Computed properties of Mo2RhNi (I4/mmm)

Mo2RhNi was modelled from Mo2RuNi (I4/mmm) by replacing Ru by Rh.

We optimised the atoms and lattice with plane-wave r2SCAN in our DFT code, keeping the symmetry. For comparison we relaxed it with PBEsol (our DFT code).

Computing times, on virtual CPUs of a shared AMD EPYC server
Method | k-points | One run
r2SCAN (our DFT code) | 14×14×14 | 42 s on 1 CPU
PBEsol (our DFT code) | 14×14×14 | 34 s on 1 CPU
SCAN (VASP) | 14×14×14 | not given
HSE06 (our DFT code) | 11×11×11 | 36 s on 8 CPUs
HISS+SOC (our DFT code) | 11×11×11 | 2.4 min on 16 CPUs
One run is the wall time to compute the 4-atom cell from scratch, at fixed geometry with those k-points, plus any analysis of its bands, orbitals and charges, which differs between methods.

The properties listed below are for a state with no moment on Ni. The plasma energy is the unscreened one, from the bands' slopes on the Fermi surface, which was sampled on a fine grid of its own, and not on the k-mesh. It is not the plasmon's energy, which is shifted by transitions between bands. Among metals that have been measured, Drude fits to optical data mostly come within 10% of such values for simple and noble metals. They are up to about 40% lower for transition metals and their compounds, and lower still for strongly correlated ones. The mean over directions is a root mean square. The resistivity is only the part that phonons cause in a perfect, ordered crystal, by the Boltzmann equation with harmonic phonons and no thermal expansion. In tests, half of 74 compounds measured 1.1 to 2 times r2SCAN's value, or 1.2 to 2.1 times PBEsol's, in part from their defects. A quarter measured more, carbides often several times as much, and a few about a third less than was computed. The mean over directions is the inverse of the mean conductivity, and is near a polycrystal's value.

data_Mo2RhNi
_symmetry_space_group_name_H-M 'I4/mmm'
_symmetry_Int_Tables_number 139
_cell_length_a 3.745
_cell_length_b 3.745
_cell_length_c 7.841
_cell_angle_alpha 90
_cell_angle_beta 90
_cell_angle_gamma 90
loop_
_atom_site_label
_atom_site_fract_x
_atom_site_fract_y
_atom_site_fract_z
Ni1 0 0 0
Mo1 0 0.5 0.25
Rh1 0 0 0.5

Method | Formation energy (eV/atom) | Volume per atom (Å³) | Resistivity from phonons at 300 K (mean over directions), in μΩ cm | Drude plasma energy (mean over directions), in eV
r2SCAN | −0.048 | 13.74 | 22.0 | 6.09
PBEsol | −0.085 | 13.54 | 19.9 | 6.09

It has no band gap in r2SCAN, and the states at the Fermi level are mainly Mo d, Rh d and Ni d. It has none in HSE06 or HISS+SOC either.

At 0 K, r2SCAN finds no imaginary vibration in a supercell of 500 atoms.